Relaxed structures: Ba2AgO6I

In Ba2AgO6I, every Ba atom was replaced by Ca or Sr. Each began in the structure of Ba2AgO6I, and the atoms and the lattice relaxed within its symmetry.

Sr2AgO6I (Fm-3m), held on the lattice of Ba2AgO6I, relaxed in PBEsol (VASP):
{"group": "Fm-3m", "cell": {"a": 8.418}, "sites": [["Ag", "4b", 0, 0, 0.5], ["I", "4a", 0, 0, 0], ["O", "24e", 0, 0, 0.228], ["Sr", "8c", 0.25, 0.25, 0.25]]}
